Relaxed structures: Si5P6O25

Biaxial strain was applied to Si5P6O25 in the (0001) plane. Positive strain is tensile. Indices refer to the conventional cell of the ordered crystal (R-3). The atoms and the rest of the lattice relaxed, so that the only stress is the imposed one.

Si5P6O25 (R-3), relaxed in PBE (Quantum ESPRESSO):
{"group": "R-3", "cell": {"a": 7.981, "c": 24.376}, "sites": [["O", "3b", 0, 0, 0.5], ["O", "18f", 0.0155, 0.8172, 0.4098], ["O", "18f", 0.064, 0.2088, 0.9594], ["O", "18f", 0.0762, 0.8718, 0.7772], ["O", "18f", 0.08, 0.868, 0.1382], ["P", "18f", 0.0181, 0.2849, 0.9075], ["Si", "3a", 0, 0, 0], ["Si", "6c", 0, 0, 0.1805], ["Si", "6c", 0, 0, 0.4341]]}

Si5P6O25 (R-3), +1.2% biaxial strain in the (0001) plane, relaxed in PBE (Quantum ESPRESSO):
{"group": "R-3", "cell": {"a": 8.077, "c": 24.198}, "sites": [["O", "3b", 0, 0, 0.5], ["O", "18f", 0.005, 0.1918, 0.4094], ["O", "18f", 0.0624, 0.856, 0.9591], ["O", "18f", 0.0671, 0.2012, 0.7755], ["O", "18f", 0.0734, 0.2095, 0.1396], ["P", "18f", 0.0166, 0.7325, 0.9075], ["Si", "3a", 0, 0, 0], ["Si", "6c", 0, 0, 0.1818], ["Si", "6c", 0, 0, 0.4336]]}

Si5P6O25 (R-3), +2.4% biaxial strain in the (0001) plane, relaxed in PBE (Quantum ESPRESSO):
{"group": "R-3", "cell": {"a": 8.172, "c": 23.998}, "sites": [["O", "3b", 0, 0, 0.5], ["O", "18f", 0.0076, 0.1915, 0.5909], ["O", "18f", 0.0555, 0.8586, 0.7733], ["O", "18f", 0.0613, 0.2043, 0.9588], ["O", "18f", 0.0645, 0.858, 0.1413], ["P", "18f", 0.0151, 0.2836, 0.9075], ["Si", "3a", 0, 0, 0], ["Si", "6c", 0, 0, 0.1835], ["Si", "6c", 0, 0, 0.433]]}

Si5P6O25 (R-3), +3.6% biaxial strain in the (0001) plane, relaxed in PBE (Quantum ESPRESSO):
{"group": "R-3", "cell": {"a": 8.268, "c": 23.763}, "sites": [["O", "3b", 0, 0, 0.5], ["O", "18f", 0.0224, 0.8254, 0.591], ["O", "18f", 0.0403, 0.191, 0.7705], ["O", "18f", 0.0521, 0.2026, 0.1434], ["O", "18f", 0.0605, 0.8582, 0.9585], ["P", "18f", 0.0137, 0.7301, 0.9075], ["Si", "3a", 0, 0, 0], ["Si", "6c", 0, 0, 0.1855], ["Si", "6c", 0, 0, 0.4324]]}

Si5P6O25 (R-3), +3.6% biaxial strain in the (0001) plane, other dimensions held, relaxed in PBE (Quantum ESPRESSO):
{"group": "R-3", "cell": {"a": 8.268, "c": 24.376}, "sites": [["O", "3b", 0, 0, 0.5], ["O", "18f", 0.0164, 0.8219, 0.5888], ["O", "18f", 0.0479, 0.195, 0.7725], ["O", "18f", 0.0541, 0.8528, 0.9583], ["O", "18f", 0.0554, 0.202, 0.1423], ["P", "18f", 0.0138, 0.7313, 0.907], ["Si", "3a", 0, 0, 0], ["Si", "6c", 0, 0, 0.1843], ["Si", "6c", 0, 0, 0.4341]]}
